Crystal record: K2Ba2GaBO6 (Cm)

K2Ba2GaBO6 was modelled from NaBaBO3 (C2/m) by replacing Na by K, then replacing 50% of the B by Ga in an ordered pattern.

How was it computed?
HSE06: hybrid DFT (our DFT code), gave the structure
G0W0@r2SCAN: many-body GW (VASP), at the HSE06 geometry

Computing times, on virtual CPUs of a shared AMD EPYC server
Method | k-points | One run
HSE06 (our DFT code) | 5×5×4 | 2 min on 2 CPUs
r2SCAN (our DFT code) | 5×5×4 | 89 s on 1 CPU
SCAN (VASP) | 5×5×4 | not given
DD-RSH-CAM (our DFT code) | 3×3×2 | 68 s on 1 CPU
G0W0@r2SCAN (VASP) | 3×3×2 | not given
evGW@r2SCAN (VASP) | 2×2×2 | not given
G0W0+BSE (VASP) | 5×5×4 | not given
One run is the wall time to compute the 12-atom cell from scratch, at fixed geometry with those k-points, plus any analysis of its bands, orbitals and charges, which differs between methods. One run of DD-RSH-CAM (our DFT code) leaves out the run for its permittivity. The time of a method with +BSE in its name includes its semilocal bands and screening, but not the run whose gap it borrows.

A machine-learned potential finds that this structure, once disturbed, distorts and gains at least 35 meV per atom. The G0W0@r2SCAN gap is rough, as its basis and k-mesh aren't fully converged.

Where are the atoms?
data_K2Ba2GaBO6
_symmetry_space_group_name_H-M 'Cm'
_symmetry_Int_Tables_number 8
_cell_length_a 10.139
_cell_length_b 6.141
_cell_length_c 6.843
_cell_angle_alpha 90
_cell_angle_beta 104.44
_cell_angle_gamma 90
loop_
_atom_site_label
_atom_site_fract_x
_atom_site_fract_y
_atom_site_fract_z
Ga1 0.3432 0 0.7695
B1 0.6625 0 0.2479
O1 0.2153 0 0.8992
O2 0.7619 0 0.1422
O3 0.1122 0.3067 0.3088
O4 0.3998 0.2404 0.6778
K1 0.9947 0 0.0044
K2 0.9984 0 0.473
Ba1 0.3219 0 0.2786
Ba2 0.6782 0 0.712

What is known of its stability?
At 0 K, HSE06 finds it unstable, with imaginary vibration at the zone centre (down to 110i cm⁻¹).

What does the calculation predict?
Method | Band gap (eV) | Formation energy (eV/atom) | Volume per atom (Å³)
HSE06 | 4.01 | −2.212 | 17.19
G0W0@r2SCAN | 4.58 | n/a | n/a

In HSE06 the gap is direct. evGW@r2SCAN tends to overestimate gaps. The self-consistent evGW@r2SCAN in the program VASP gives a band gap of 5.42 eV. Local-orbital LDA in the program PySCF disagrees on the band gap, giving 2.29 eV. PBEsol+D3(BJ) in the program GPAW disagrees on the band gap, giving 2.40 eV. Excitons were added by the Bethe-Salpeter equation (G0W0+BSE, in VASP), on r2SCAN bands moved rigidly to the gap of G0W0@r2SCAN. In tests, such excitons' binding energies lay 10 to 90% above those of published calculations. The ions are held still. In a polar crystal their screening weakens the real binding, at times severalfold if it is well under 1 eV. The equation's k-mesh and limited bands can put its refractive index 5% off, or 10% near the absorption edge. Too narrow a borrowed gap puts the excitons too low by as much, and an index too high. In G0W0+BSE, the lowest direct exciton's binding energy is 0.85 eV and the mean refractive index at 589 nm is 1.79. The binding energy counts from the smallest direct gap, and that exciton is dark or weak.